Relaxed structures: TiNb7N8

The amount of Ta in TiNb7N8 was varied, by putting it in place of one Nb atom (site 5 of 5) in cells of 32 and 16 atoms. In each cell the atoms and the lattice relaxed.

Ta substituting for Nb (site 5 of 5) in TiNb7N8 (Pmm2), 7.14% Ta, relaxed in r2SCAN (VASP):
{"group": "Amm2", "cell": {"a": 11.05, "b": 5.928, "c": 10.276}, "sites": [["N", "4c", 0.123, 0, 0.0011], ["N", "4c", 0.1231, 0, 0.5013], ["N", "4c", 0.3736, 0, 0.0001], ["N", "4c", 0.3744, 0, 0.4987], ["N", "8f", 0.1237, 0.2498, 0.749], ["N", "8f", 0.3743, 0.248, 0.2503], ["Nb", "2a", 0, 0, 0.3343], ["Nb", "2a", 0, 0, 0.8343], ["Nb", "2b", 0.5, 0, 0.8338], ["Nb", "4c", 0.2466, 0, 0.1661], ["Nb", "4c", 0.2473, 0, 0.6661], ["Nb", "4e", 0.5, 0.2491, 0.0831], ["Nb", "8f", 0.2468, 0.2499, 0.9167], ["Ta", "2b", 0.5, 0, 0.3332], ["Ti", "4d", 0, 0.2499, 0.5837]]}

Ta substituting for Nb (site 5 of 5) in TiNb7N8 (Pmm2), 7.14% Ta, relaxed in PBEsol (VASP):
{"group": "Amm2", "cell": {"a": 10.907, "b": 5.904, "c": 10.229}, "sites": [["N", "4c", 0.1228, 0, 0.0012], ["N", "4c", 0.1229, 0, 0.5014], ["N", "4c", 0.3736, 0, 0], ["N", "4c", 0.3743, 0, 0.499], ["N", "8f", 0.1235, 0.2498, 0.7489], ["N", "8f", 0.3742, 0.2484, 0.2502], ["Nb", "2a", 0, 0, 0.3343], ["Nb", "2a", 0, 0, 0.8342], ["Nb", "2b", 0.5, 0, 0.8337], ["Nb", "4c", 0.2467, 0, 0.1661], ["Nb", "4c", 0.2474, 0, 0.6662], ["Nb", "4e", 0.5, 0.2492, 0.0832], ["Nb", "8f", 0.2468, 0.2499, 0.9167], ["Ta", "2b", 0.5, 0, 0.3332], ["Ti", "4d", 0, 0.25, 0.5835]]}

Ta substituting for Nb (site 5 of 5) in TiNb7N8 (Pmm2), 14.3% Ta, relaxed in r2SCAN (VASP):
16
Lattice="2.963 0 0 0 0 5.1363 0 -11.0584 0" pbc="T T T"
N 0 -6.923 0.013
N 0 -4.135 0.013
Nb 1.481 -8.333 0.856
Nb 1.481 -2.725 0.856
Ta 0 -5.529 1.706
Nb 0 0 1.702
N 1.481 -9.69 2.579
N 1.481 -6.915 2.558
N 1.481 -4.143 2.558
N 1.481 -1.368 2.579
Nb 0 -8.327 3.431
Nb 0 -2.731 3.431
Nb 1.481 -5.529 4.285
Ti 1.481 0 4.275
N 0 -9.698 5.124
N 0 -1.361 5.124

Ta substituting for Nb (site 5 of 5) in TiNb7N8 (Pmm2), 14.3% Ta, relaxed in PBEsol (VASP):
16
Lattice="2.9501 0 0 0 0 5.1131 0 -10.9205 0" pbc="T T T"
N 0 -6.837 0.011
N 0 -4.083 0.011
Nb 1.475 -8.229 0.852
Nb 1.475 -2.691 0.852
Ta 0 -5.46 1.7
Nb 0 0 1.695
N 1.475 -6.831 2.548
N 1.475 -4.089 2.548
N 1.475 -9.571 2.569
N 1.475 -1.349 2.569
Nb 0 -8.223 3.415
Nb 0 -2.698 3.415
Nb 1.475 -5.46 4.265
Ti 1.475 0 4.257
N 0 -9.579 5.099
N 0 -1.342 5.099
